Relaxed structures: Cd4ZnTe5

Films of Cd4ZnTe5 with (11-20) faces were cut to different thicknesses. Each has the bulk's composition, and bare surfaces. Indices refer to the conventional cell of the ordered crystal (R3m). On the cubic axes of the simpler crystal in which Zn and Cd aren't told apart, (11-20) is of the type {110}. The in-plane lattice was held at the bulk's, and all atoms relaxed.

The (11-20) surface of Cd4ZnTe5 (R3m), 4.5 Å film, relaxed in r2SCAN (VASP):
20
Lattice="18.9238 0.0022 0 -1.1049 7.8392 0 0 0 15.2643" pbc="T T F"
Te 12.428 0.197 6.189
Te 15.801 3.399 6.195
Te 7.963 4.821 6.188
Te 0.279 6.603 6.223
Te 4.473 1.74 6.468
Cd 14.89 0.979 7.267
Cd 18.269 4.184 7.256
Cd 10.417 5.618 7.271
Zn 2.564 7.236 7.286
Cd 7.019 2.47 7.366
Cd 6.466 6.39 7.898
Cd 18.821 0.264 8.009
Cd 10.969 1.699 7.994
Zn 3.117 3.316 7.979
Cd 14.337 4.899 7.997
Te 3.92 5.659 8.796
Te 0.831 2.684 9.042
Te 8.516 0.901 9.077
Te 11.876 4.116 9.075
Te 15.248 7.319 9.07

The (11-20) surface of Cd4ZnTe5 (R3m), 4.5 Å film, relaxed in PBEsol (VASP):
20
Lattice="18.7342 0 0 -1.0947 7.767 0 0 0 15.2643" pbc="T T F"
Te 12.306 0.199 6.192
Te 15.641 3.362 6.191
Te 7.879 4.792 6.192
Te 0.265 6.541 6.219
Te 4.427 1.719 6.451
Cd 14.75 0.962 7.268
Cd 18.084 4.138 7.255
Cd 10.317 5.568 7.271
Zn 2.538 7.157 7.288
Cd 6.947 2.455 7.357
Cd 6.4 6.338 7.907
Cd 18.631 0.254 8.009
Cd 10.865 1.684 7.993
Zn 3.085 3.274 7.976
Cd 14.203 4.845 7.996
Te 3.88 5.603 8.814
Te 0.812 2.658 9.045
Te 8.426 0.909 9.073
Te 11.758 4.083 9.072
Te 15.093 7.246 9.073

The (11-20) surface of Cd4ZnTe5 (R3m), 6.8 Å film, relaxed in r2SCAN (VASP):
30
Lattice="18.9238 0.0022 0 -1.1049 7.8392 0 0 0 17.5286" pbc="T T F"
Te 12.269 0.383 6.241
Te 15.639 3.569 6.239
Te 7.726 5.071 6.254
Te 0.198 6.723 6.27
Te 4.313 1.863 6.492
Cd 14.893 0.981 6.924
Cd 18.263 4.166 6.918
Cd 10.358 5.652 6.93
Cd 6.972 2.505 6.983
Zn 2.585 7.249 7.112
Te 8.5 0.983 8.764
Cd 11.365 1.326 8.764
Te 0.793 2.649 8.764
Zn 3.451 2.954 8.764
Te 11.855 4.156 8.764
Cd 14.723 4.499 8.764
Te 3.898 5.682 8.764
Cd 6.775 6.024 8.764
Te 15.274 7.32 8.764
Cd -0.791 7.666 8.764
Zn 2.585 7.249 10.416
Cd 6.972 2.505 10.546
Cd 14.893 0.981 10.604
Cd 18.263 4.166 10.611
Cd 10.358 5.652 10.599
Te 4.313 1.863 11.036
Te 12.269 0.383 11.287
Te 15.639 3.569 11.289
Te 7.726 5.071 11.275
Te 0.198 6.723 11.259

The (11-20) surface of Cd4ZnTe5 (R3m), 6.8 Å film, relaxed in PBEsol (VASP):
30
Lattice="18.7342 0 0 -1.0947 7.767 0 0 0 17.5286" pbc="T T F"
Te 12.141 0.384 6.258
Te 15.47 3.539 6.255
Te 7.645 5.034 6.267
Te 0.188 6.666 6.284
Te 4.267 1.851 6.495
Cd 14.743 0.973 6.96
Cd 6.903 2.49 7.01
Cd 18.07 4.129 6.951
Cd 10.253 5.603 6.963
Zn 2.565 7.18 7.136
Te 8.418 0.965 8.764
Cd 11.252 1.302 8.764
Te 0.791 2.617 8.764
Zn 3.432 2.915 8.764
Te 11.74 4.103 8.764
Cd 14.575 4.448 8.764
Te 3.873 5.611 8.764
Cd 6.713 5.96 8.764
Te 15.128 7.238 8.764
Cd -0.777 7.59 8.764
Zn 2.565 7.18 10.393
Cd 6.903 2.49 10.518
Cd 14.743 0.973 10.568
Cd 18.07 4.129 10.578
Cd 10.253 5.603 10.565
Te 4.267 1.851 11.033
Te 0.188 6.666 11.245
Te 12.141 0.384 11.271
Te 15.47 3.539 11.274
Te 7.645 5.034 11.261

The (11-20) surface of Cd4ZnTe5 (R3m), 9.1 Å film, relaxed in r2SCAN (VASP):
40
Lattice="18.9238 0.0022 0 -1.1049 7.8392 0 0 0 19.7929" pbc="T T F"
Te 12.255 0.379 6.152
Te 15.684 3.547 6.15
Te 7.746 5.043 6.152
Te 0.225 6.696 6.193
Te 4.309 1.863 6.533
Cd 14.818 1.043 7.019
Cd 18.245 4.203 7.033
Cd 10.308 5.708 7.028
Cd 6.935 2.572 7.133
Zn 2.532 7.271 7.224
Cd 11.24 1.432 8.543
Cd 14.633 4.605 8.524
Cd 6.683 6.122 8.515
Cd -0.915 7.769 8.522
Zn 3.413 3.028 8.708
Te 11.813 4.212 8.836
Te 15.194 7.384 8.841
Te 8.428 1.031 8.896
Te 0.766 2.695 8.875
Te 3.862 5.728 8.852
Te 4.414 1.808 10.941
Te 7.876 4.951 10.897
Te 0.214 6.615 10.918
Te 12.365 0.292 10.957
Te 15.746 3.464 10.952
Zn 2.86 6.948 11.085
Cd 10.688 5.352 11.25
Cd 15.186 0.686 11.269
Cd 7.235 2.202 11.278
Cd -0.363 3.85 11.271
Zn 3.085 3.352 12.569
Cd 6.383 6.492 12.66
Cd 18.798 0.283 12.76
Cd 10.861 1.789 12.765
Cd 14.266 4.962 12.774
Te 3.757 5.782 13.26
Te 8.299 1.123 13.641
Te 0.777 2.777 13.6
Te 11.703 4.299 13.641
Te 15.131 7.467 13.643

The (11-20) surface of Cd4ZnTe5 (R3m), 9.1 Å film, relaxed in PBEsol (VASP):
40
Lattice="18.7342 0 0 -1.0947 7.767 0 0 0 19.7929" pbc="T T F"
Te 12.131 0.376 6.176
Te 15.519 3.518 6.173
Te 7.666 5.002 6.182
Te 0.214 6.642 6.21
Te 4.261 1.86 6.546
Cd 14.671 1.033 7.049
Cd 18.055 4.17 7.065
Cd 10.205 5.656 7.064
Cd 6.865 2.554 7.169
Zn 2.513 7.209 7.239
Cd 14.49 4.553 8.543
Cd 6.619 6.057 8.541
Cd -0.906 7.691 8.534
Cd 11.137 1.41 8.559
Zn 3.373 3.001 8.722
Te 11.699 4.164 8.85
Te 8.351 1.015 8.906
Te 0.751 2.665 8.887
Te 3.825 5.672 8.868
Te 15.042 7.307 8.852
Te 12.246 0.281 10.943
Te 4.372 1.788 10.925
Te 15.589 3.423 10.941
Te 7.804 4.898 10.887
Te 0.204 6.549 10.906
Zn 2.825 6.885 11.071
Cd 10.59 5.294 11.233
Cd 15.038 0.67 11.25
Cd 7.167 2.173 11.252
Cd -0.359 3.807 11.259
Zn 3.061 3.326 12.554
Cd 6.317 6.437 12.624
Cd 18.602 0.286 12.728
Cd 10.752 1.773 12.729
Cd 14.124 4.917 12.744
Te 3.714 5.744 13.247
Te 8.213 1.119 13.611
Te 0.762 2.758 13.583
Te 11.583 4.259 13.617
Te 14.972 7.401 13.619
